Relaxed structures: RhCu2In

In RhCu2In, a fraction x of the In atoms was replaced by Sn. Every composition used one cell of 12 atoms with 3 of these sites, and the atoms and the lattice relaxed.

RhCu2In (Cmmm), relaxed in r2SCAN (our DFT code):
{"group": "Cmmm", "cell": {"a": 5.365, "b": 5.367, "c": 3.94}, "sites": [["Cu", "4f", 0.25, 0.25, 0.5], ["In", "2b", 0, 0.5, 0], ["Rh", "2a", 0, 0, 0]]}

RhCu2In (Cmmm), relaxed in PBEsol (our DFT code):
{"group": "Cmmm", "cell": {"a": 5.347, "b": 5.348, "c": 3.907}, "sites": [["Cu", "4f", 0.25, 0.25, 0.5], ["In", "2b", 0, 0.5, 0], ["Rh", "2a", 0, 0, 0]]}

RhCu2In (Cmmm), relaxed in optPBE-vdW (VASP):
{"group": "Cmmm", "cell": {"a": 5.449, "b": 5.452, "c": 4.007}, "sites": [["Cu", "4f", 0.25, 0.25, 0.5], ["In", "2b", 0, 0.5, 0], ["Rh", "2a", 0, 0, 0]]}

RhCu2In (started in Cmmm), relaxed in r2SCAN+D3(BJ)-ATM (our DFT code):
{"group": "P4/mmm", "cell": {"a": 3.784, "c": 3.926}, "sites": [["Cu", "2e", 0, 0.5, 0.5], ["In", "1c", 0.5, 0.5, 0], ["Rh", "1a", 0, 0, 0]]}

RhCu2In (started in Cmmm), relaxed in HSE06 (our DFT code):
{"group": "C2/m", "cell": {"a": 5.367, "b": 5.365, "c": 3.998, "beta": 90.02}, "sites": [["Cu", "4f", 0.25, 0.25, 0.5], ["In", "2b", 0, 0.5, 0], ["Rh", "2a", 0, 0, 0]]}

RhCu2In (started in Cmmm), relaxed in HISS (our DFT code):
{"group": "C2/m", "cell": {"a": 5.343, "b": 5.342, "c": 4.0, "beta": 90.03}, "sites": [["Cu", "4f", 0.25, 0.25, 0.5], ["In", "2b", 0, 0.5, 0], ["Rh", "2a", 0, 0, 0]]}

Rh3Cu6In2Sn (C2/m), relaxed in PBEsol (our DFT code):
{"group": "C2/m", "cell": {"a": 9.447, "b": 5.364, "c": 6.624, "beta": 91.38}, "sites": [["Cu", "4f", 0.25, 0.25, 0.5], ["Cu", "8j", 0.0843, 0.2493, 0.1662], ["In", "4i", 0.167, 0, 0.8355], ["Rh", "2c", 0, 0, 0.5], ["Rh", "4i", 0.1645, 0.5, 0.8301], ["Sn", "2d", 0, 0.5, 0.5]]}

Rh3Cu6In2Sn (C2/m), relaxed in optPBE-vdW (VASP):
{"group": "C2/m", "cell": {"a": 9.676, "b": 5.462, "c": 6.764, "beta": 91.85}, "sites": [["Cu", "4f", 0.25, 0.25, 0.5], ["Cu", "8j", 0.0843, 0.2491, 0.1662], ["In", "4i", 0.1672, 0, 0.8357], ["Rh", "2c", 0, 0, 0.5], ["Rh", "4i", 0.1642, 0.5, 0.8296], ["Sn", "2d", 0, 0.5, 0.5]]}

Rh3Cu6In2Sn (C2/m), relaxed in r2SCAN+D3(BJ)-ATM (our DFT code):
{"group": "C2/m", "cell": {"a": 9.487, "b": 5.364, "c": 6.638, "beta": 91.71}, "sites": [["Cu", "4f", 0.25, 0.25, 0.5], ["Cu", "8j", 0.0843, 0.2493, 0.1663], ["In", "4i", 0.167, 0, 0.8357], ["Rh", "2c", 0, 0, 0.5], ["Rh", "4i", 0.1643, 0.5, 0.83], ["Sn", "2d", 0, 0.5, 0.5]]}

Rh3Cu6In2Sn (C2/m), relaxed in HSE06 (our DFT code):
{"group": "C2/m", "cell": {"a": 9.634, "b": 5.366, "c": 6.69, "beta": 92.92}, "sites": [["Cu", "4f", 0.25, 0.25, 0.5], ["Cu", "8j", 0.0843, 0.2493, 0.1665], ["In", "4i", 0.1673, 0, 0.8362], ["Rh", "2c", 0, 0, 0.5], ["Rh", "4i", 0.1637, 0.5, 0.829], ["Sn", "2d", 0, 0.5, 0.5]]}

Rh3Cu6In2Sn (C2/m), relaxed in HISS (our DFT code):
{"group": "C2/m", "cell": {"a": 9.629, "b": 5.338, "c": 6.672, "beta": 93.27}, "sites": [["Cu", "4f", 0.25, 0.25, 0.5], ["Cu", "8j", 0.0843, 0.2494, 0.1665], ["In", "4i", 0.1673, 0, 0.8363], ["Rh", "2c", 0, 0, 0.5], ["Rh", "4i", 0.1635, 0.5, 0.8288], ["Sn", "2d", 0, 0.5, 0.5]]}

Rh3Cu6InSn2 (C2/m), relaxed in PBEsol (our DFT code):
{"group": "C2/m", "cell": {"a": 9.43, "b": 5.377, "c": 6.63, "beta": 90.9}, "sites": [["Cu", "4f", 0.25, 0.25, 0.5], ["Cu", "8j", 0.0824, 0.2507, 0.167], ["In", "2d", 0, 0.5, 0.5], ["Rh", "2c", 0, 0, 0.5], ["Rh", "4i", 0.1688, 0.5, 0.8358], ["Sn", "4i", 0.1665, 0, 0.8313]]}

Rh3Cu6InSn2 (C2/m), relaxed in optPBE-vdW (VASP):
{"group": "C2/m", "cell": {"a": 9.659, "b": 5.473, "c": 6.77, "beta": 91.38}, "sites": [["Cu", "4f", 0.25, 0.25, 0.5], ["Cu", "8j", 0.0823, 0.2511, 0.167], ["In", "2d", 0, 0.5, 0.5], ["Rh", "2c", 0, 0, 0.5], ["Rh", "4i", 0.1692, 0.5, 0.8359], ["Sn", "4i", 0.1663, 0, 0.8312]]}

Rh3Cu6InSn2 (C2/m), relaxed in r2SCAN+D3(BJ)-ATM (our DFT code):
{"group": "C2/m", "cell": {"a": 9.464, "b": 5.379, "c": 6.642, "beta": 91.19}, "sites": [["Cu", "4f", 0.25, 0.25, 0.5], ["Cu", "8j", 0.0823, 0.2507, 0.1667], ["In", "2d", 0, 0.5, 0.5], ["Rh", "2c", 0, 0, 0.5], ["Rh", "4i", 0.1689, 0.5, 0.8358], ["Sn", "4i", 0.1665, 0, 0.8311]]}

Rh3Cu6InSn2 (C2/m), relaxed in HSE06 (our DFT code):
{"group": "C2/m", "cell": {"a": 9.615, "b": 5.376, "c": 6.688, "beta": 92.58}, "sites": [["Cu", "4f", 0.25, 0.25, 0.5], ["Cu", "8j", 0.0822, 0.251, 0.1665], ["In", "2d", 0, 0.5, 0.5], ["Rh", "2c", 0, 0, 0.5], ["Rh", "4i", 0.1699, 0.5, 0.8369], ["Sn", "4i", 0.1661, 0, 0.8306]]}

Rh3Cu6InSn2 (C2/m), relaxed in HISS (our DFT code):
{"group": "C2/m", "cell": {"a": 9.633, "b": 5.34, "c": 6.67, "beta": 93.24}, "sites": [["Cu", "4f", 0.25, 0.25, 0.5], ["Cu", "8j", 0.0822, 0.251, 0.1664], ["In", "2d", 0, 0.5, 0.5], ["Rh", "2c", 0, 0, 0.5], ["Rh", "4i", 0.1701, 0.5, 0.8372], ["Sn", "4i", 0.166, 0, 0.8303]]}

RhCu2Sn (C2/m), relaxed in r2SCAN (our DFT code):
{"group": "C2/m", "cell": {"a": 5.401, "b": 5.398, "c": 3.911, "beta": 90.09}, "sites": [["Cu", "4f", 0.25, 0.25, 0.5], ["Rh", "2a", 0, 0, 0], ["Sn", "2b", 0, 0.5, 0]]}

RhCu2Sn (C2/m), relaxed in PBEsol (our DFT code):
{"group": "C2/m", "cell": {"a": 5.385, "b": 5.388, "c": 3.873, "beta": 90.08}, "sites": [["Cu", "4f", 0.25, 0.25, 0.5], ["Rh", "2a", 0, 0, 0], ["Sn", "2b", 0, 0.5, 0]]}

RhCu2Sn (C2/m), relaxed in optPBE-vdW (VASP):
{"group": "C2/m", "cell": {"a": 5.482, "b": 5.475, "c": 3.984, "beta": 90.07}, "sites": [["Cu", "4f", 0.25, 0.25, 0.5], ["Rh", "2a", 0, 0, 0], ["Sn", "2b", 0, 0.5, 0]]}

RhCu2Sn (C2/m), relaxed in r2SCAN+D3(BJ)-ATM (our DFT code):
{"group": "C2/m", "cell": {"a": 5.388, "b": 5.383, "c": 3.895, "beta": 90.04}, "sites": [["Cu", "4f", 0.25, 0.25, 0.5], ["Rh", "2a", 0, 0, 0], ["Sn", "2b", 0, 0.5, 0]]}

RhCu2Sn (C2/m), relaxed in HSE06 (our DFT code):
{"group": "C2/m", "cell": {"a": 5.374, "b": 5.364, "c": 4.002, "beta": 90.16}, "sites": [["Cu", "4f", 0.25, 0.25, 0.5], ["Rh", "2a", 0, 0, 0], ["Sn", "2b", 0, 0.5, 0]]}

RhCu2Sn (C2/m), relaxed in HISS (our DFT code):
{"group": "C2/m", "cell": {"a": 5.33, "b": 5.331, "c": 4.03, "beta": 90.14}, "sites": [["Cu", "4f", 0.25, 0.25, 0.5], ["Rh", "2a", 0, 0, 0], ["Sn", "2b", 0, 0.5, 0]]}
